Relaxed structures: TeAsI

In TeAsI, every As atom was replaced by P, Sb or Bi. Each began in the structure of TeAsI, and the atoms and the lattice relaxed within its symmetry.

TeAsI (P3m1), relaxed in rVV10 (our DFT code):
{"group": "P3m1", "cell": {"a": 4.131, "c": 6.671}, "sites": [["As", "1a", 0, 0, 0.0054], ["I", "1c", "2/3", "1/3", 0.7026], ["Te", "1b", "1/3", "2/3", 0.239]]}

TeAsI (P3m1), relaxed in r2SCAN+rVV10 (VASP):
{"group": "P3m1", "cell": {"a": 4.047, "c": 6.769}, "sites": [["As", "1a", 0, 0, 0.0027], ["I", "1c", "2/3", "1/3", 0.7139], ["Te", "1b", "1/3", "2/3", 0.2305]]}

TeAsI (P3m1), relaxed in LDA (CP2K):
{"group": "P3m1", "cell": {"a": 4.012, "c": 6.556}, "sites": [["As", "1a", 0, 0, 0.0019], ["I", "1c", "2/3", "1/3", 0.7078], ["Te", "1b", "1/3", "2/3", 0.2374]]}

TePI (P3m1), relaxed in rVV10 (our DFT code):
{"group": "P3m1", "cell": {"a": 4.013, "c": 6.584}, "sites": [["I", "1c", "2/3", "1/3", 0.7082], ["P", "1a", 0, 0, 0.0067], ["Te", "1b", "1/3", "2/3", 0.2322]]}

TePI (P3m1), relaxed in vdW-DF3-opt1 (Quantum ESPRESSO):
{"group": "P3m1", "cell": {"a": 3.933, "c": 6.521}, "sites": [["I", "1c", "2/3", "1/3", 0.7126], ["P", "1a", 0, 0, 0.003], ["Te", "1b", "1/3", "2/3", 0.2315]]}

TePI (P3m1), relaxed in r2SCAN+rVV10 (VASP):
{"group": "P3m1", "cell": {"a": 3.935, "c": 6.673}, "sites": [["I", "1c", "2/3", "1/3", 0.7199], ["P", "1a", 0, 0, 0.0034], ["Te", "1b", "1/3", "2/3", 0.2238]]}

TePI (P3m1), relaxed in LDA (CP2K):
{"group": "P3m1", "cell": {"a": 3.903, "c": 6.457}, "sites": [["I", "1c", "2/3", "1/3", 0.7139], ["P", "1a", 0, 0, 0.002], ["Te", "1b", "1/3", "2/3", 0.2312]]}

TeSbI (P3m1), relaxed in r2SCAN+D3(BJ) (our DFT code):
{"group": "P3m1", "cell": {"a": 4.263, "c": 6.95}, "sites": [["I", "1c", "2/3", "1/3", 0.7037], ["Sb", "1a", 0, 0, 0.0018], ["Te", "1b", "1/3", "2/3", 0.2416]]}

TeSbI (P3m1), relaxed in rVV10 (our DFT code):
{"group": "P3m1", "cell": {"a": 4.345, "c": 6.836}, "sites": [["I", "1c", "2/3", "1/3", 0.6925], ["Sb", "1a", 0, 0, 0.0036], ["Te", "1b", "1/3", "2/3", 0.2511]]}

TeSbI (P3m1), relaxed in vdW-DF3-opt1 (Quantum ESPRESSO):
{"group": "P3m1", "cell": {"a": 4.255, "c": 6.774}, "sites": [["I", "1c", "2/3", "1/3", 0.6939], ["Sb", "1a", 0, 0, 0.0021], ["Te", "1b", "1/3", "2/3", 0.2511]]}

TeSbI (P3m1), relaxed in r2SCAN+rVV10 (VASP):
{"group": "P3m1", "cell": {"a": 4.266, "c": 6.957}, "sites": [["I", "1c", "2/3", "1/3", 0.7035], ["Sb", "1a", 0, 0, 0.0014], ["Te", "1b", "1/3", "2/3", 0.2422]]}

TeSbI (P3m1), relaxed in LDA (CP2K):
{"group": "P3m1", "cell": {"a": 4.234, "c": 6.661}, "sites": [["I", "1c", "2/3", "1/3", 0.6926], ["Sb", "1a", 0, 0, 0.0019], ["Te", "1b", "1/3", "2/3", 0.2526]]}

TeBiI (P3m1), relaxed in r2SCAN+D3(BJ) (our DFT code):
{"group": "P3m1", "cell": {"a": 4.364, "c": 7.022}, "sites": [["Bi", "1a", 0, 0, 0.0014], ["I", "1c", "2/3", "1/3", 0.7027], ["Te", "1b", "1/3", "2/3", 0.243]]}

TeBiI (P3m1), relaxed in rVV10 (our DFT code):
{"group": "P3m1", "cell": {"a": 4.436, "c": 6.886}, "sites": [["Bi", "1a", 0, 0, 0.0027], ["I", "1c", "2/3", "1/3", 0.6912], ["Te", "1b", "1/3", "2/3", 0.2532]]}

TeBiI (P3m1), relaxed in vdW-DF3-opt1 (Quantum ESPRESSO):
{"group": "P3m1", "cell": {"a": 4.347, "c": 6.844}, "sites": [["Bi", "1a", 0, 0, 0.0014], ["I", "1c", "2/3", "1/3", 0.6933], ["Te", "1b", "1/3", "2/3", 0.2523]]}

TeBiI (P3m1), relaxed in r2SCAN+rVV10 (VASP):
{"group": "P3m1", "cell": {"a": 4.364, "c": 7.024}, "sites": [["Bi", "1a", 0, 0, 0.0012], ["I", "1c", "2/3", "1/3", 0.702], ["Te", "1b", "1/3", "2/3", 0.2438]]}

TeBiI (P3m1), relaxed in LDA (CP2K):
{"group": "P3m1", "cell": {"a": 4.318, "c": 6.717}, "sites": [["Bi", "1a", 0, 0, 0.0017], ["I", "1c", "2/3", "1/3", 0.6908], ["Te", "1b", "1/3", "2/3", 0.2546]]}

TePI (P3m1), held on the lattice of TeAsI, relaxed in r2SCAN+D3(BJ) (our DFT code):
{"group": "P3m1", "cell": {"a": 4.043, "c": 6.76}, "sites": [["I", "1c", "2/3", "1/3", 0.7285], ["P", "1a", 0, 0, 0.0033], ["Te", "1b", "1/3", "2/3", 0.2153]]}

TePI (P3m1), held on the lattice of TeAsI, relaxed in rVV10 (our DFT code):
{"group": "P3m1", "cell": {"a": 4.131, "c": 6.672}, "sites": [["I", "1c", "2/3", "1/3", 0.7161], ["P", "1a", 0, 0, 0.0067], ["Te", "1b", "1/3", "2/3", 0.2243]]}

TePI (P3m1), held on the lattice of TeAsI, relaxed in vdW-DF3-opt1 (Quantum ESPRESSO):
{"group": "P3m1", "cell": {"a": 4.047, "c": 6.608}, "sites": [["I", "1c", "2/3", "1/3", 0.7212], ["P", "1a", 0, 0, 0.0029], ["Te", "1b", "1/3", "2/3", 0.223]]}

TePI (P3m1), held on the lattice of TeAsI, relaxed in r2SCAN+rVV10 (VASP):
{"group": "P3m1", "cell": {"a": 4.047, "c": 6.769}, "sites": [["I", "1c", "2/3", "1/3", 0.7281], ["P", "1a", 0, 0, 0.0034], ["Te", "1b", "1/3", "2/3", 0.2156]]}

TePI (P3m1), held on the lattice of TeAsI, relaxed in LDA (CP2K):
{"group": "P3m1", "cell": {"a": 4.012, "c": 6.557}, "sites": [["I", "1c", "2/3", "1/3", 0.7227], ["P", "1a", 0, 0, 0.0017], ["Te", "1b", "1/3", "2/3", 0.2227]]}
